Computed properties of Mn2W3Sn (Cmmm)

This crystal was built from V5Sn (Cmmm) by replacing 60% of the V by W in an ordered pattern, then replacing V by Mn.

Structure relaxed by r2SCAN in the program VASP. Also run on that structure: PBEsol+SOC (VASP). Relaxed separately: PBEsol (VASP).

Computing times, on virtual CPUs of a shared Intel Xeon server
Method | k-points | One run
r2SCAN (VASP) | 9×9×11 | not given
PBEsol (VASP) | 9×9×11 | not given
PBEsol+SOC (VASP) | 9×9×11 | not given
PBEsol+DMFT (w2dynamics) | 8×8×8 | 6.6 min on 8 CPUs
One run is the wall time to compute the 6-atom cell from scratch, at fixed geometry with those k-points, plus any analysis of its bands, orbitals and charges, which differs between methods. DMFT's k-points and times are for primitive cells, which can have fewer atoms, and one run covers its bands and all the iterations of its loop.

The cell's proportions changed by 76% as it relaxed. r2SCAN tends to overstate a metal's moments. The formation energy's elemental references include antiferromagnetic fcc Mn. The density of states is a broadened average over interpolated bands, and can be 20% or more from the value at the Fermi level itself. Bulk Mn2W3Sn was computed with parallel spins. At its relaxed geometry under PBEsol, one antiparallel start ends about 30 meV per magnetic atom higher, and no other order was tried. That test may not hold for r2SCAN, which finds much larger moments. A review of the runs doubts the density of states, spin moment per atom and formation energy from PBEsol+SOC (VASP), as the result may owe much to the strain of another method's geometry.

data_Mn2W3Sn
_symmetry_space_group_name_H-M 'Cmmm'
_symmetry_Int_Tables_number 65
_cell_length_a 4.305
_cell_length_b 10.02
_cell_length_c 4.455
_cell_angle_alpha 90
_cell_angle_beta 90
_cell_angle_gamma 90
loop_
_atom_site_label
_atom_site_fract_x
_atom_site_fract_y
_atom_site_fract_z
W1 0 0 0
W2 0 0.3281 0
Mn1 0 0.1678 0.5
Sn1 0 0.5 0.5

At 0 K, the machine-learned potential PET-OMat-S finds no imaginary vibration in a supercell of 48 atoms. In r2SCAN it is unstable against its elements.

Method | Formation energy (eV/atom) | Spin moment per atom (μB) | Volume per atom (Å³) | Density of states at E_F (states/eV per atom)
r2SCAN | 0.275 | 1.12 | 16.02 | 0.46
PBEsol | 0.237 | 0.31 | 14.71 | 0.62
PBEsol+SOC | n/a | 0.37 | n/a | 0.84

It has no band gap in r2SCAN, and the states at the Fermi level are mainly W d and Mn d. Dynamical mean-field theory (PBEsol+DMFT in w2dynamics; U = 6 eV and J = 0.76 eV on Mn d) describes the paramagnet at 600 K. Such results depend on U and J. The paramagnet is a bad metal, in which d electrons of Mn scatter too strongly to form quasiparticles, so it has no mass enhancement. It has unscreened d moments of up to 2.3 μB.